Relaxed structures: TiC

In TiC, a fraction x of the Ti atoms was replaced by V. Every composition used one cell of 6 atoms with 3 of these sites, and the atoms and the lattice relaxed.

Ti2VC3 (Immm), relaxed in PBE (SIESTA):
{"group": "Immm", "cell": {"a": 3.023, "b": 4.275, "c": 9.08}, "sites": [["C", "2d", 0, 0.5, 0], ["C", "4j", 0, 0.5, 0.337], ["Ti", "4i", 0, 0, 0.3328], ["V", "2a", 0, 0, 0]]}
